Hexagonal Pb3Al from first principles

Pb3Al was modelled from In3Al (P-6m2; itself made from In by substitution) by replacing In by Pb.

How was it computed?
The geometry is from PBE (Quantum ESPRESSO, 60 Ry cutoff) under symmetry constraints. Values from the machine-learned potential SevenNet-l3i5 follow a separate relaxation.

Computing times, on virtual CPUs of a shared server
Method | k-points | One run
PBE (Quantum ESPRESSO) | 12×12×4 | 3.1 min on 2 CPUs
r2SCAN (VASP) | 12×12×4 | not given
SevenNet-l3i5 | n/a | under 1 s on 1 CPU
One run is the wall time to compute the 4-atom cell from scratch, at fixed geometry with those k-points, plus any analysis of its bands, orbitals and charges, which differs between methods.

A machine-learned potential finds that this structure, once disturbed, distorts and gains at least 34 meV per atom. The density of states is a broadened average over interpolated bands, and can be 20% or more from the value at the Fermi level itself. The Fermi velocity is from interpolated bands, which at times puts it 10 to 20% too low.

Where are the atoms?
{"space_group": "P-6m2 (No. 187)", "abc_angstrom": [3.538, 3.538, 10.609], "angles": [90, 90, 120], "sites": [["Al", "1f", 0.6667, 0.3333, 0.5], ["Pb", "2h", 0.3333, 0.6667, 0.2778], ["Pb", "1e", 0.6667, 0.3333, 0]]}

What is known of its stability?
At 0 K, SevenNet-l3i5 finds it unstable, with imaginary vibration in a supercell of 64 atoms (down to 97i cm⁻¹). In PBE it is unstable against its elements.

What does the calculation predict?
Method | Formation energy (eV/atom) | Volume per atom (Å³) | Density of states at E_F (states/eV per atom) | Mean Fermi velocity (10⁵ m/s)
PBE | 0.161 | 28.76 | 0.58 | 9.4
SevenNet-l3i5 | 0.131 | 29.08 | n/a | n/a

It has no band gap in PBE, and the states at the Fermi level are mainly Pb p.